Relaxed structures: YMoN3

In YMoN3, one Mo atom in 8 was replaced by V, Ta or W. All runs used one cell of 40 atoms, in which the atoms and the lattice relaxed.

YMoN3 (C2/c), relaxed in HSE06:
{"group": "C2/c", "cell": {"a": 10.963, "b": 9.467, "c": 6.22, "beta": 111.7}, "sites": [["Mo", "8f", 0.2096, 0.4092, 0.7295], ["N", "8f", 0.1109, 0.1098, 0.1541], ["N", "8f", 0.1328, 0.2453, 0.6585], ["N", "8f", 0.1443, 0.4946, 0.4394], ["Y", "4e", 0, 0.0876, 0.75], ["Y", "4e", 0, 0.2966, 0.25]]}

V substituting for Mo in YMoN3 (C2/c), 1 in 8, spin-polarized, relaxed in HSE06:
40
Lattice="3.1966 -4.7347 5.7625 3.2222 4.7205 5.7368 -7.7047 -4.7642 5.8206" pbc="T T T"
N -0.076 -2.337 3.779
N -0.272 1.024 3.776
Y -1.724 -0.837 4.314
Mo 1.437 0.851 4.423
N 2.107 2.403 4.831
N 2.31 -3.693 4.883
N -3.363 -2.333 4.899
N -3.926 -4.741 6.13
N 1.532 0.033 6.097
N -1.362 -1.043 6.646
V -0.449 -5.553 7.125
Y 2.631 -3.913 7.193
Y -2.729 -2.867 7.211
Y 2.682 1.897 7.179
Mo -5.136 -5.627 7.35
Mo 0.336 -0.866 7.319
N 1.154 -5.783 7.721
N 0.998 -2.412 7.757
N -4.221 -1.095 7.773
N -1.583 -4.721 8.323
N 3.783 -0.005 8.314
N -5.076 -4.809 9.02
N 0.392 -0.032 8.98
N -2.28 -2.366 9.562
N -2.514 0.995 9.559
Mo -1.599 -3.91 10
Mo 3.82 0.835 9.982
Y -3.973 -6.695 10.138
Y 1.534 -1.906 10.108
Y -3.939 -0.875 10.099
Mo -0.807 0.835 10.214
N 0.091 -3.686 10.679
N -2.8 -4.811 11.225
N 2.668 -0.035 11.241
N -3.618 -1.083 12.432
N -3.413 -7.197 12.474
N 2.077 -2.407 12.477
Mo -2.732 -5.647 12.892
Y 0.389 -3.957 12.995
N -1.263 -2.464 13.517

V substituting for Mo in YMoN3 (C2/c), 1 in 8, spin-polarized, relaxed in PBEsol:
40
Lattice="3.2405 -4.6281 5.7747 3.2493 4.6184 5.7617 -7.529 -4.6384 5.6923" pbc="T T T"
N 0.041 -2.215 3.704
Y -1.645 -0.801 4.274
Mo 1.502 0.845 4.362
N 2.365 -3.584 4.907
N -3.308 -2.211 4.913
N 2.092 2.407 4.915
N -3.702 -4.782 5.915
N 1.693 -0.139 5.956
N -1.267 -1.039 6.589
V -0.383 -5.47 7.13
Mo -4.956 -5.506 7.189
Y 2.681 -3.84 7.198
Y -2.622 -2.868 7.152
Mo 0.445 -0.856 7.237
Y 2.692 1.784 7.198
N 1.263 -5.676 7.738
N -4.065 -1.07 7.709
N 1.03 -2.409 7.817
N -1.556 -4.741 8.378
N 3.743 -0.15 8.446
N -4.78 -4.524 8.784
N 0.611 0.152 8.817
N -2.07 -2.228 9.43
N 3.022 -3.598 9.512
Y -3.783 -6.44 10.04
Mo -1.462 -3.789 9.985
Y -3.757 -0.823 10.01
Mo 3.89 0.843 10.044
Y 1.661 -1.774 10.095
Mo -0.641 0.849 10.101
N 0.245 -3.569 10.647
N -2.707 -4.547 11.251
N 2.7 0.109 11.338
N -3.146 -7.083 12.315
N -3.425 -1.072 12.323
N 2.268 -2.38 12.37
Mo -2.545 -5.516 12.858
Y 0.581 -3.829 12.936
N -1.129 -2.451 13.518
N 0.879 -3.602 15.247

V substituting for Mo in YMoN3 (C2/c), 1 in 8, spin-polarized, relaxed in r2SCAN:
40
Lattice="3.2358 -4.6987 5.8153 3.2678 4.6757 5.7786 -7.6202 -4.7357 5.7683" pbc="T T T"
N -0.002 -2.285 3.751
Y -1.681 -0.833 4.304
Mo 1.488 0.852 4.41
N 2.338 -3.651 4.943
N -3.337 -2.286 4.931
N 2.115 2.412 4.91
N -3.784 -4.823 6.018
N 1.661 -0.09 6.035
N -1.283 -1.058 6.635
V -0.4 -5.536 7.181
Y -2.626 -2.912 7.2
Y 2.754 1.818 7.219
Mo -5.028 -5.605 7.283
Y 2.687 -3.892 7.251
Mo 0.425 -0.878 7.299
N 1.227 -5.76 7.771
N 1.029 -2.434 7.841
N -4.126 -1.116 7.762
N -1.556 -4.79 8.419
N 3.79 -0.119 8.464
N -4.908 -4.676 8.913
N 0.534 0.072 8.915
N -2.143 -2.32 9.529
N 3.001 -3.669 9.595
Y -3.887 -6.597 10.145
Mo -1.519 -3.877 10.06
Y -3.83 -0.877 10.088
Mo 3.883 0.833 10.09
Y 1.603 -1.843 10.161
Mo -0.694 0.832 10.194
N 0.183 -3.653 10.73
N -2.754 -4.682 11.324
N 2.693 0.063 11.385
N -3.247 -7.194 12.445
N -3.476 -1.109 12.419
N 2.214 -2.426 12.486
Mo -2.611 -5.633 12.949
Y 0.516 -3.937 13.043
N -1.166 -2.496 13.591
N 0.822 -3.701 15.369

Ta substituting for Mo in YMoN3 (C2/c), 1 in 8, spin-polarized, relaxed in HSE06:
40
Lattice="3.2293 -4.7458 5.7764 3.2497 4.7404 5.761 -7.7981 -4.7695 5.8488" pbc="T T T"
N -1.927 -1.027 2.033
N -0.021 -2.332 3.819
N -0.257 1.054 3.803
Y -1.686 -0.849 4.357
Mo 1.443 0.866 4.474
N 2.358 -3.715 4.9
N -3.38 -2.347 4.869
N 2.157 2.408 4.858
N -4.017 -4.682 6.19
N 1.481 0.086 6.166
N -1.406 -1.066 6.697
Ta -0.452 -5.573 7.153
Y 2.695 -3.914 7.234
Y 2.733 1.945 7.214
Y -2.851 -2.826 7.26
Mo -5.2 -5.616 7.406
Mo 0.297 -0.877 7.359
N 1.001 -2.428 7.744
N 3.851 0.057 8.291
N -1.726 -4.686 8.353
N 0.327 -0.101 9.045
N -5.18 -4.837 9.099
N -2.32 -2.336 9.634
N -2.547 1.018 9.598
Mo -1.653 -3.895 10.04
Mo 3.897 0.846 9.983
Y 1.501 -1.957 10.1
Y -4.015 -6.716 10.174
Y -3.989 -0.852 10.162
Mo -0.84 0.845 10.261
N 0.057 -3.728 10.682
N 2.697 -0.065 11.151
N -2.838 -4.814 11.258
N 2.051 -2.54 12.45
N -3.458 -7.183 12.522
N -3.641 -1.061 12.488
Mo -2.772 -5.634 12.93
Y 0.346 -3.977 13.033
N -1.067 -5.819 13.599
N -1.259 -2.428 13.56

Ta substituting for Mo in YMoN3 (C2/c), 1 in 8, spin-polarized, relaxed in PBEsol:
40
Lattice="3.2701 -4.6287 5.7758 3.2517 4.6432 5.7982 -7.6219 -4.6072 5.7316" pbc="T T T"
N -1.893 -1.031 2.044
N 0.092 -2.19 3.728
Y -1.604 -0.792 4.335
Mo 1.498 0.864 4.412
N 2.416 -3.583 4.897
N -3.32 -2.199 4.886
N 2.121 2.43 4.932
N -3.811 -4.682 6.009
N 1.611 -0.06 6.04
N -1.331 -1.045 6.66
Ta -0.408 -5.46 7.169
Y 2.732 -3.827 7.213
Y -2.779 -2.79 7.22
Y 2.708 1.842 7.235
Mo -5.038 -5.469 7.262
Mo 0.385 -0.854 7.298
N 1.021 -2.425 7.786
N -4.162 -1.009 7.777
N -1.73 -4.688 8.432
N 3.771 -0.081 8.426
N -4.892 -4.529 8.886
N 0.54 0.073 8.925
N 3.063 -3.571 9.521
N -2.129 -2.16 9.501
Mo -1.525 -3.734 10.026
Mo 3.944 0.875 10.045
Y -3.778 -6.417 10.061
Y 1.662 -1.81 10.09
Y -3.82 -0.757 10.087
Mo -0.689 0.876 10.171
N 0.21 -3.577 10.639
N -2.756 -4.497 11.297
N 2.709 0.119 11.273
N 2.234 -2.472 12.339
N -3.199 -7.021 12.358
N -3.491 -1.01 12.396
Mo -2.609 -5.451 12.906
Y 0.533 -3.798 12.965
N -1.158 -2.392 13.57
N 0.868 -3.553 15.293

Ta substituting for Mo in YMoN3 (C2/c), 1 in 8, spin-polarized, relaxed in r2SCAN:
40
Lattice="3.2655 -4.7075 5.8235 3.2808 4.6983 5.8078 -7.7175 -4.7253 5.8073" pbc="T T T"
N -1.912 -1.044 2.035
N 0.046 -2.273 3.789
Y -1.645 -0.835 4.36
Mo 1.488 0.869 4.462
N 2.387 -3.665 4.946
N -3.356 -2.287 4.903
N 2.152 2.428 4.931
N -3.887 -4.738 6.106
N 1.589 -0.017 6.117
N -1.341 -1.072 6.7
Ta -0.413 -5.551 7.211
Y 2.741 -3.889 7.28
Y -2.777 -2.85 7.265
Y 2.781 1.875 7.257
Mo -5.105 -5.582 7.353
Mo 0.372 -0.884 7.353
N 1.027 -2.451 7.819
N -4.216 -1.077 7.824
N 3.836 -0.05 8.436
N -1.71 -4.745 8.456
N -5.022 -4.698 9.011
N 0.462 -0.008 9.007
N 3.041 -3.649 9.623
N -2.199 -2.276 9.606
Mo -1.579 -3.847 10.1
Mo 3.946 0.851 10.09
Y -3.911 -6.605 10.177
Y 1.584 -1.891 10.154
Y -3.891 -0.836 10.162
Mo -0.739 0.848 10.256
N 0.145 -3.679 10.732
N 2.716 0.037 11.305
N -2.798 -4.67 11.361
N -3.306 -7.16 12.497
N 2.18 -2.542 12.464
N -3.527 -1.067 12.489
Mo -2.669 -5.598 12.994
Y 0.461 -3.936 13.08
N -1.185 -2.452 13.64
N 0.81 -3.677 15.423
